Relaxed structures: Ge3SiO8

A uniaxial stress strained Ge3SiO8 along [001]. Positive strain is tensile. Indices refer to the conventional cell of the ordered crystal (P2/m). On the tetragonal axes of the simpler crystal in which Si and Ge aren't told apart, [001] is of the type <100>. The atoms and the rest of the lattice relaxed, so that the only stress is the imposed one.

Ge3SiO8 (P2/m), -1.6% uniaxial strain along [001], relaxed in PBE (VASP):
{"group": "P2/m", "cell": {"a": 4.448, "b": 2.862, "c": 8.718, "beta": 90.4}, "sites": [["Ge", "1c", 0, 0, 0.5], ["Ge", "2n", 0.499, 0.5, 0.2424], ["O", "2m", 0.2974, 0, 0.142], ["O", "2m", 0.3137, 0, 0.6559], ["O", "2n", 0.1802, 0.5, 0.907], ["O", "2n", 0.1899, 0.5, 0.3992], ["Si", "1a", 0, 0, 0]]}

Ge3SiO8 (P2/m), -0.8% uniaxial strain along [001], relaxed in PBE (VASP):
{"group": "P2/m", "cell": {"a": 4.432, "b": 2.858, "c": 8.789, "beta": 90.4}, "sites": [["Ge", "1c", 0, 0, 0.5], ["Ge", "2n", 0.499, 0.5, 0.2423], ["O", "2m", 0.2955, 0, 0.1432], ["O", "2m", 0.3113, 0, 0.6574], ["O", "2n", 0.1823, 0.5, 0.9083], ["O", "2n", 0.1924, 0.5, 0.4006], ["Si", "1a", 0, 0, 0]]}

Ge3SiO8 (P2/m), +0.8% uniaxial strain along [001], relaxed in PBE (VASP):
{"group": "P2/m", "cell": {"a": 4.403, "b": 2.85, "c": 8.931, "beta": 90.41}, "sites": [["Ge", "1c", 0, 0, 0.5], ["Ge", "2n", 0.4992, 0.5, 0.242], ["O", "2m", 0.2918, 0, 0.1453], ["O", "2m", 0.3071, 0, 0.66], ["O", "2n", 0.1862, 0.5, 0.9108], ["O", "2n", 0.1965, 0.5, 0.403], ["Si", "1a", 0, 0, 0]]}

Ge3SiO8 (P2/m), +1.6% uniaxial strain along [001], relaxed in PBE (VASP):
{"group": "P2/m", "cell": {"a": 4.39, "b": 2.846, "c": 9.002, "beta": 90.4}, "sites": [["Ge", "1c", 0, 0, 0.5], ["Ge", "2n", 0.4992, 0.5, 0.2419], ["O", "2m", 0.2901, 0, 0.1461], ["O", "2m", 0.3056, 0, 0.6611], ["O", "2n", 0.1879, 0.5, 0.912], ["O", "2n", 0.1981, 0.5, 0.404], ["Si", "1a", 0, 0, 0]]}

Ge3SiO8 (P2/m), +1.6% uniaxial strain along [001], other dimensions held, relaxed in PBE (VASP):
{"group": "P2/m", "cell": {"a": 4.417, "b": 2.854, "c": 9.002, "beta": 90.41}, "sites": [["Ge", "1c", 0, 0, 0.5], ["Ge", "2n", 0.4992, 0.5, 0.2418], ["O", "2m", 0.2914, 0, 0.1456], ["O", "2m", 0.3074, 0, 0.6608], ["O", "2n", 0.1863, 0.5, 0.9115], ["O", "2n", 0.1963, 0.5, 0.4036], ["Si", "1a", 0, 0, 0]]}
